Relaxed structures: Mg3IrZn8

One point defect at a time was put into Mg3IrZn8: Zn vacancy (site 3 of 4); C interstitial. The perfect cell has 36 atoms. Its lattice was held, and the atoms relaxed.

A neutral C interstitial in Mg3IrZn8 (Cm), 36-atom cell, relaxed in r2SCAN:
37
Lattice="-7.5307 4.3477 0 -7.5307 -4.3477 0 -2.5102 1.4491 8.2121" pbc="T T T"
Mg -7.492 4.287 0.011
Zn -7.49 1.434 0.389
Zn -2.743 1.351 0.444
Zn -12.631 1.487 0.359
Ir -12.487 -1.393 0.761
Ir -10.036 2.949 0.908
Ir -7.488 -1.388 1.048
Zn -10.041 -1.429 2.336
Zn -11.306 0.766 2.336
Zn -8.819 -3.595 2.357
Zn -5.052 -1.452 2.392
Zn -8.831 0.731 2.373
Zn -6.339 0.682 2.446
Zn -13.85 0.75 2.393
Zn -7.63 2.904 2.397
Zn -3.785 0.694 2.506
Mg -5.105 2.889 3.485
Mg -10.094 2.903 3.824
Mg -7.578 -1.47 3.858
Zn -5.065 -0.074 4.524
Zn -10.17 -0.037 4.529
Zn -7.633 4.383 4.483
Mg -10.178 -2.779 5.029
Mg -12.543 1.312 5.007
Mg -7.516 1.495 4.997
C -12.021 -1.096 5.458
Zn -8.688 -0.629 6.459
Zn -15.072 1.496 6.545
Zn -9.965 1.527 6.498
Zn -13.783 -0.65 6.555
Zn -4.953 1.482 6.569
Zn -11.294 3.639 6.608
Zn -8.743 3.695 6.618
Zn -6.214 -0.66 6.659
Zn -11.069 -0.601 7.113
Mg -12.586 1.546 8.197
Mg -7.573 1.452 8.204

A neutral C interstitial in Mg3IrZn8 (Cm), 36-atom cell, relaxed in PBEsol:
37
Lattice="-7.5068 4.3337 -0.0001 -7.5068 -4.3337 0.0001 -2.5023 1.4445 8.1807" pbc="T T T"
Mg -7.469 4.27 0.004
Zn -2.75 1.335 0.439
Zn -7.467 1.418 0.388
Zn -12.606 1.485 0.356
Ir -12.45 -1.385 0.751
Ir -10.006 2.938 0.904
Ir -7.457 -1.379 1.061
Zn -8.787 -3.58 2.339
Zn -10.011 -1.427 2.319
Zn -11.273 0.759 2.317
Zn -5.032 -1.449 2.387
Zn -13.805 0.745 2.384
Zn -8.805 0.727 2.371
Zn -6.316 0.683 2.44
Zn -7.608 2.894 2.381
Zn -3.769 0.688 2.504
Mg -5.09 2.878 3.475
Mg -10.058 2.888 3.813
Mg -7.553 -1.462 3.851
Zn -5.048 -0.073 4.511
Zn -10.16 -0.049 4.509
Zn -7.607 4.367 4.464
Mg -10.137 -2.779 5.007
Mg -12.506 1.319 4.985
Mg -7.483 1.496 4.979
C -11.977 -1.085 5.446
Zn -8.661 -0.625 6.419
Zn -13.732 -0.639 6.529
Zn -15.023 1.495 6.517
Zn -9.936 1.522 6.46
Zn -4.928 1.482 6.54
Zn -6.193 -0.649 6.646
Zn -11.256 3.629 6.587
Zn -8.711 3.681 6.596
Zn -11.03 -0.599 7.106
Mg -7.557 1.444 8.172
Mg -12.545 1.541 8.159
